Relaxed structures: Co2Cu

Films of Co2Cu with (10-10) faces were cut to different thicknesses. Each has the bulk's composition, and bare surfaces. Indices refer to the conventional cell of the ordered crystal (P-3m1). On the cubic axes of the simpler crystal in which Co and Cu aren't told apart, (10-10) is of the type {211}. The in-plane lattice was held at the bulk's, and all atoms relaxed.

The (10-10) surface of Co2Cu (P-3m1), 4.3 Å film, spin-polarized, relaxed in PBEsol (GPAW):
6
Lattice="2.4729 0 0 0 6.1192 0 0 0 16.5545" pbc="T T F"
Co 0 1.005 6.735
Cu 1.236 3.097 7.162
Co 0 5.136 7.818
Co 1.236 0.984 8.737
Cu 0 3.022 9.393
Co 1.236 5.114 9.82

The (10-10) surface of Co2Cu (P-3m1), 6.4 Å film, spin-polarized, relaxed in PBEsol (GPAW):
9
Lattice="2.4729 0 0 0 6.1192 0 0 0 18.6871" pbc="T T F"
Co 0 0.994 6.664
Cu 1.236 3.09 7.158
Co 0 5.14 7.873
Co 1.236 0.96 8.67
Cu 0 3.06 9.344
Co 1.236 5.159 10.017
Co 0 0.979 10.814
Cu 1.236 3.029 11.53
Co 0 5.125 12.023

The (10-10) surface of Co2Cu (P-3m1), 8.5 Å film, spin-polarized, relaxed in PBEsol (GPAW):
12
Lattice="2.4729 0 0 0 6.1192 0 0 0 20.8198" pbc="T T F"
Co 0 1.003 6.654
Cu 1.236 3.101 7.146
Co 0 5.15 7.892
Co 1.236 0.962 8.651
Cu 0 3.058 9.33
Co 1.236 5.158 10.027
Co 0 0.961 10.792
Cu 1.236 3.062 11.49
Co 0 5.158 12.169
Co 1.236 0.97 12.928
Cu 0 3.018 13.674
Co 1.236 5.116 14.166

The (10-10) surface of Co2Cu (P-3m1), 10.7 Å film, spin-polarized, relaxed in PBEsol (GPAW):
15
Lattice="2.4729 0 0 0 6.1192 0 0 0 22.9525" pbc="T T F"
Co 0 1.002 6.65
Cu 1.236 3.101 7.137
Co 0 5.149 7.888
Co 1.236 0.963 8.647
Cu 0 3.06 9.318
Co 1.236 5.157 10.034
Co 0 0.962 10.777
Cu 1.236 3.06 11.476
Co 0 5.157 12.175
Co 1.236 0.962 12.919
Cu 0 3.059 13.635
Co 1.236 5.156 14.305
Co 0 0.97 15.065
Cu 1.236 3.018 15.816
Co 0 5.117 16.302
